Relaxed structures: Ir2Si

Films of Ir2Si with (100) faces were cut to different thicknesses. Each has the bulk's composition, and bare surfaces. The in-plane lattice was held at the bulk's, and all atoms relaxed.

The (100) surface of Ir2Si (Pnma), 5.3 Å film, relaxed in r2SCAN:
12
Lattice="3.984 0 0 0 7.6709 0 0 0 17.7653" pbc="T T F"
Si 2.988 4.497 6.732
Ir 2.988 7.22 7.066
Ir 2.988 2.173 7.468
Ir 0.996 5.481 7.571
Si 0.996 3.125 8.324
Ir 0.996 0.516 8.574
Ir 2.988 4.351 9.191
Si 2.988 6.96 9.441
Ir 2.988 1.646 10.195
Ir 0.996 6.009 10.297
Ir 0.996 3.385 10.699
Si 0.996 0.662 11.034

The (100) surface of Ir2Si (Pnma), 5.3 Å film, relaxed in PBEsol:
12
Lattice="3.984 0 0 0 7.6468 0 0 0 17.7653" pbc="T T F"
Si 2.988 4.509 6.737
Ir 2.988 7.178 7.078
Ir 2.988 2.156 7.464
Ir 0.996 5.478 7.616
Si 0.996 3.108 8.31
Ir 0.996 0.511 8.558
Ir 2.988 4.335 9.208
Si 2.988 6.931 9.455
Ir 2.988 1.654 10.149
Ir 0.996 5.98 10.301
Ir 0.996 3.354 10.687
Si 0.996 0.686 11.028

The (100) surface of Ir2Si (Pnma), 7.9 Å film, relaxed in r2SCAN:
18
Lattice="3.984 0 0 0 7.6709 0 0 0 20.3925" pbc="T T F"
Si 2.988 4.485 6.789
Ir 2.988 7.143 6.971
Ir 2.988 2.157 7.471
Ir 0.996 5.422 7.664
Si 0.996 3.091 8.437
Ir 0.996 0.519 8.52
Si 2.988 6.915 9.27
Ir 2.988 4.352 9.355
Ir 2.988 1.604 10.108
Ir 0.996 6.067 10.285
Ir 0.996 3.319 11.037
Si 0.996 0.756 11.123
Ir 2.988 7.152 11.873
Si 2.988 4.58 11.955
Ir 2.988 2.249 12.729
Ir 0.996 5.514 12.922
Ir 0.996 0.528 13.421
Si 0.996 3.186 13.603

The (100) surface of Ir2Si (Pnma), 7.9 Å film, relaxed in PBEsol:
18
Lattice="3.984 0 0 0 7.6468 0 0 0 20.3925" pbc="T T F"
Si 2.988 4.471 6.794
Ir 2.988 7.112 7.002
Ir 2.988 2.124 7.472
Ir 0.996 5.424 7.679
Si 0.996 3.08 8.422
Ir 0.996 0.533 8.522
Ir 2.988 4.315 9.343
Si 2.988 6.899 9.301
Ir 2.988 1.626 10.115
Ir 0.996 6.021 10.278
Ir 0.996 3.332 11.05
Si 0.996 0.747 11.092
Ir 2.988 7.114 11.871
Si 2.988 4.566 11.971
Ir 2.988 2.223 12.713
Ir 0.996 5.522 12.921
Ir 0.996 0.535 13.39
Si 0.996 3.175 13.598

The (100) surface of Ir2Si (Pnma), 10.5 Å film, relaxed in r2SCAN:
24
Lattice="3.984 0 0 0 7.6709 0 0 0 23.0197" pbc="T T F"
Si 2.988 4.514 6.778
Ir 2.988 7.174 6.913
Ir 2.988 2.186 7.492
Ir 0.996 5.452 7.666
Ir 0.996 0.508 8.489
Si 0.996 3.102 8.468
Si 2.988 6.92 9.205
Ir 2.988 4.438 9.343
Ir 2.988 1.547 10.081
Ir 0.996 6.124 10.348
Ir 0.996 3.289 10.958
Si 0.996 0.772 11.216
Si 2.988 4.607 11.804
Ir 2.988 7.124 12.061
Ir 2.988 2.289 12.672
Ir 0.996 5.382 12.938
Ir 0.996 0.603 13.677
Si 0.996 3.084 13.815
Ir 2.988 4.343 14.531
Si 2.988 6.938 14.552
Ir 2.988 1.616 15.354
Ir 0.996 6.021 15.528
Ir 0.996 3.338 16.107
Si 0.996 0.679 16.242

The (100) surface of Ir2Si (Pnma), 10.5 Å film, relaxed in PBEsol:
24
Lattice="3.984 0 0 0 7.6468 0 0 0 23.0197" pbc="T T F"
Si 2.988 4.505 6.796
Ir 2.988 7.144 6.949
Ir 2.988 2.163 7.499
Ir 0.996 5.446 7.698
Ir 0.996 0.521 8.497
Si 0.996 3.092 8.472
Si 2.988 6.902 9.241
Ir 2.988 4.407 9.359
Ir 2.988 1.566 10.086
Ir 0.996 6.086 10.347
Ir 0.996 3.283 10.978
Si 0.996 0.765 11.196
Si 2.988 4.588 11.824
Ir 2.988 7.106 12.042
Ir 2.988 2.263 12.673
Ir 0.996 5.389 12.934
Ir 0.996 0.584 13.661
Si 0.996 3.079 13.778
Ir 2.988 4.345 14.522
Si 2.988 6.915 14.548
Ir 2.988 1.623 15.322
Ir 0.996 5.986 15.521
Ir 0.996 3.32 16.071
Si 0.996 0.682 16.223

The (100) surface of Ir2Si (Pnma), 13.1 Å film, relaxed in r2SCAN:
30
Lattice="3.984 0 0 0 7.6709 0 0 0 25.6469" pbc="T T F"
Si 2.988 4.486 6.75
Ir 2.988 7.155 6.91
Ir 2.988 2.158 7.489
Ir 0.996 5.426 7.644
Ir 0.996 0.482 8.502
Si 0.996 3.074 8.452
Si 2.988 6.894 9.196
Ir 2.988 4.409 9.306
Ir 2.988 1.523 10.098
Ir 0.996 6.076 10.339
Ir 0.996 3.277 10.93
Si 0.996 0.757 11.23
Si 2.988 4.599 11.751
Ir 2.988 7.077 12.005
Ir 2.988 2.334 12.671
Ir 0.996 5.336 12.976
Ir 0.996 0.594 13.642
Si 0.996 3.072 13.896
Si 2.988 6.914 14.417
Ir 2.988 4.394 14.717
Ir 2.988 1.595 15.308
Ir 0.996 6.148 15.549
Ir 0.996 3.262 16.341
Si 0.996 0.777 16.451
Ir 2.988 7.189 17.145
Si 2.988 4.597 17.194
Ir 2.988 2.245 18.003
Ir 0.996 5.513 18.157
Ir 0.996 0.516 18.737
Si 0.996 3.184 18.897

The (100) surface of Ir2Si (Pnma), 13.1 Å film, relaxed in PBEsol:
30
Lattice="3.984 0 0 0 7.6468 0 0 0 25.6469" pbc="T T F"
Si 2.988 4.483 6.778
Ir 2.988 7.129 6.949
Ir 2.988 2.14 7.503
Ir 0.996 5.425 7.686
Ir 0.996 0.501 8.512
Si 0.996 3.068 8.466
Si 2.988 6.879 9.235
Ir 2.988 4.384 9.332
Ir 2.988 1.544 10.104
Ir 0.996 6.05 10.347
Ir 0.996 3.27 10.958
Si 0.996 0.754 11.22
Si 2.988 4.582 11.779
Ir 2.988 7.065 12.007
Ir 2.988 2.305 12.674
Ir 0.996 5.342 12.973
Ir 0.996 0.582 13.64
Si 0.996 3.064 13.868
Si 2.988 6.892 14.427
Ir 2.988 4.377 14.689
Ir 2.988 1.597 15.3
Ir 0.996 6.103 15.543
Ir 0.996 3.263 16.315
Si 0.996 0.767 16.412
Ir 2.988 7.146 17.135
Si 2.988 4.579 17.181
Ir 2.988 2.222 17.961
Ir 0.996 5.507 18.144
Ir 0.996 0.518 18.698
Si 0.996 3.164 18.869
